Relaxed structures: MgZnGeO4

One point defect at a time was put into MgZnGeO4: Mg vacancy; Ge-on-Zn antisite; Ge vacancy. The perfect cell has 28 atoms. Its lattice was held, and the atoms relaxed.

A neutral Mg vacancy in MgZnGeO4 (I212121), 28-atom cell, spin-polarized, relaxed in PBE (VASP):
27
Lattice="6.7836 0 0 0 0 -7.1364 0 7.2706 0" pbc="T T T"
Zn 5.137 1.114 -7.135
Zn 1.647 2.521 -7.135
O 3.245 3.66 -6.893
O 3.538 7.246 -6.893
O 1.533 1.428 -5.465
O 5.251 2.207 -5.465
Ge 2.641 0.023 -5.355
Ge 4.143 3.612 -5.355
O 4.928 5.191 -5.261
O 1.856 5.715 -5.261
Mg 0 1.818 -4.253
O 3.643 0.237 -3.896
O 3.14 3.398 -3.896
Zn 1.667 4.734 -3.6
Zn 5.116 6.172 -3.6
O 6.674 0.077 -3.27
O 0.109 3.558 -3.27
Mg 3.392 1.818 -2.765
O 4.935 5.145 -1.886
O 1.849 5.76 -1.886
Ge 5.945 3.678 -1.756
Ge 0.838 7.227 -1.756
O 1.791 1.465 -1.704
O 4.993 2.17 -1.704
Mg 3.392 5.453 -0.63
O 0.131 3.701 -0.275
O 6.653 7.205 -0.275

A neutral Ge-on-Zn antisite in MgZnGeO4 (I212121), 28-atom cell, relaxed in PBE (VASP):
28
Lattice="6.7836 0 0 0 0 -7.1364 0 7.2706 0" pbc="T T T"
O 3.31 3.685 -6.837
O 3.53 7.11 -6.823
Mg 6.761 5.397 -6.435
O 1.549 1.487 -5.425
Ge 2.51 7.252 -5.358
Ge 4.2 3.665 -5.28
O 5.186 5.149 -5.271
O 1.557 5.756 -5.328
O 5.105 2.146 -5.12
Mg 0.006 1.841 -4.162
O 3.453 0.054 -3.852
O 3.175 3.602 -3.844
Zn 1.696 4.85 -3.568
Zn 5.088 6.202 -3.568
O 6.722 0.054 -3.285
O 0.217 3.602 -3.293
Mg 3.386 1.841 -2.974
O 5.07 2.146 -2.016
Ge 5.975 3.665 -1.856
O 4.989 5.149 -1.865
O 1.835 5.756 -1.808
Ge 0.881 7.252 -1.778
O 1.842 1.487 -1.711
Mg 3.414 5.397 -0.701
O 0.082 3.685 -0.3
O 6.646 7.11 -0.314
Ge 5.088 1.189 0
Zn 1.696 2.529 0

A neutral Ge vacancy in MgZnGeO4 (I212121), 28-atom cell, spin-polarized, relaxed in PBE (VASP):
27
Lattice="6.7836 0 0 0 0 -7.1364 0 7.2706 0" pbc="T T T"
Zn 1.722 2.427 -7.046
O 3.249 3.745 -6.84
Mg 6.767 5.426 -6.467
O 1.721 5.475 -5.496
O 5.181 2.121 -5.411
Ge 4.225 3.635 -5.352
O 5.181 5.15 -5.293
O 1.721 1.795 -5.208
Mg 6.767 1.845 -4.238
O 3.249 3.525 -3.864
Zn 1.722 4.844 -3.658
O 3.429 7.155 -3.551
Zn 5.06 6.125 -3.52
O 6.666 0.08 -3.301
O 0.153 3.577 -3.275
Mg 3.343 1.774 -2.93
O 1.811 5.781 -1.896
Ge 0.822 0 -1.784
O 4.981 2.15 -1.782
Ge 5.972 3.635 -1.784
O 4.981 5.121 -1.786
O 1.811 1.49 -1.672
Mg 3.343 5.496 -0.638
O 0.153 3.694 -0.293
O 6.666 7.191 -0.267
O 3.429 0.115 -0.017
Zn 5.06 1.146 -0.049
